Computed properties of WFeNi6 (P4/mmm)

WFeNi6 was built from CrFeNi6 (P4/mmm) by replacing Cr by W.

VASP relaxed the cell in PBEsol, with PBE PAW potentials (Fe, Ni, W_sv), a 500 eV cutoff, Gaussian smearing of 0.1 eV. That geometry also served for r2SCAN (VASP) and MVS (VASP). A copy was also relaxed with the machine-learned potential PET-OMat-S.

Computing times, on virtual CPUs of a shared AMD EPYC server
Method | k-points | One run
PBEsol (VASP) | 10×10×5 | not given
r2SCAN (VASP) | 10×10×5 | not given
MVS (VASP) | 10×10×5 | not given
PET-OMat-S | n/a | under 1 s on 1 CPU
PBEsol+DMFT (w2dynamics) | 14×14×8 | 19 min on 16 CPUs
One run is the wall time to compute the 8-atom cell from scratch, at fixed geometry with those k-points, plus any analysis of its bands, orbitals and charges, which differs between methods. DMFT's k-points and times are for primitive cells, which can have fewer atoms, and one run covers its bands and all the iterations of its loop.

MVS is the meta-GGA “made very simple”, a forerunner of SCAN. The density of states is a broadened average over interpolated bands, and can be 20% or more from the value at the Fermi level itself. Bulk WFeNi6 was computed with parallel spins. At its relaxed geometry under PBEsol, one antiparallel start ends within 15 meV per magnetic atom, so the true order is left open.

Property | Method and value
Formation energy (eV/atom) | PBEsol gives −0.043, PET-OMat-S gives −0.039
Spin moment per atom (μB) | PBEsol gives 0.57, r2SCAN gives 0.68, MVS gives 0.72
Volume per atom (Å³) | PBEsol gives 11.12, PET-OMat-S gives 11.54
Bulk modulus (GPa) | PET-OMat-S gives 211
Density of states at E_F (states/eV per atom) | PBEsol gives 1.22, r2SCAN gives 0.90, MVS gives 0.77

It has no band gap in PBEsol, and the states at the Fermi level are mainly Ni d and Fe d. Dynamical mean-field theory (PBEsol+DMFT in w2dynamics; U = 6.6 eV and J = 0.82 eV on Fe d; U = 8.5 eV and J = 0.93 eV on Ni d) describes the paramagnet at 600 K. Such results depend on U and J. The paramagnet is a bad metal, in which d electrons of Fe scatter too strongly to form quasiparticles, so it has no mass enhancement. It has unscreened d moments of up to 2.6 μB.

At 0 K, PET-OMat-S finds no imaginary vibration in a supercell of 32 atoms.

The crystal is tetragonal (P4/mmm). Its primitive cell in POSCAR format:
WFeNi6
1.0
3.5507 0 0
0 3.5507 0
0 0 7.0559
W Fe Ni
1 1 6
Direct
0 0 0
0 0 0.5
0.5 0.5 0
0.5 0.5 0.5
0 0.5 0.253
0 0.5 0.747
0.5 0 0.253
0.5 0 0.747